Monoclinic Mo2ZrTi2N5 from first principles

This crystal was modelled from Hf2ZrTi2N5 (C2/m; itself made from HfN by substitution) by replacing Hf by Mo.

r2SCAN: meta-GGA DFT (our DFT code), gave the structure
PBEsol: plane-wave DFT (our DFT code), relaxed for itself
PET-OMAD-S: machine-learned potential, relaxed for itself

Computing times, on virtual CPUs of a shared Intel Xeon (Granite Rapids) server
Method | k-points | One run
r2SCAN (our DFT code) | 9×9×7 | 2.9 min on 2 CPUs
r2SCAN (VASP) | 9×9×7 | not given
PBEsol (our DFT code) | 9×9×7 | 2.5 min on 1 CPU
r2SCAN+SOC (our DFT code) | 9×9×7 | 7.2 min on 4 CPUs
PET-OMAD-S | n/a | under 1 s on 1 CPU
One run is the wall time to compute the 10-atom cell from scratch, at fixed geometry with those k-points, plus any analysis of its bands, orbitals and charges, which differs between methods.

A machine-learned potential finds that this structure, once disturbed, distorts and gains at least 7 meV per atom. The density of states is a broadened average over interpolated bands, and can be 20% or more from the value at the Fermi level itself.

The crystal is monoclinic (C2/m). Its primitive cell in POSCAR format:
Mo2ZrTi2N5
1.0
-0.0667 2.1501 -4.9165
-0.0667 -2.1501 -4.9165
-4.8237 0 4.8498
N Ti Zr Mo
5 2 1 2
Direct
0.1186 0.1186 0.8166
0.5 0.5 0
0.8814 0.8814 0.1834
0.2903 0.2903 0.4003
0.7097 0.7097 0.5997
0.8161 0.8161 0.4064
0.1839 0.1839 0.5936
0 0 0
0.4199 0.4199 0.2448
0.5801 0.5801 0.7552

Property | r2SCAN | PBEsol | PET-OMAD-S
Formation energy (eV/atom) | −1.275 | −1.286 | −1.307
Volume per atom (Å³) | 10.34 | 10.10 | 10.10
Bulk modulus (GPa) | n/a | n/a | 275
Density of states within 0.4 eV of E_F (states/eV per atom) | 0.41 | 0.43 | n/a

It has no band gap in r2SCAN, and the states at the Fermi level are mainly Ti d and Mo d.

At 0 K, PET-OMAD-S finds it unstable, with imaginary vibration at the zone centre (down to 81i cm⁻¹).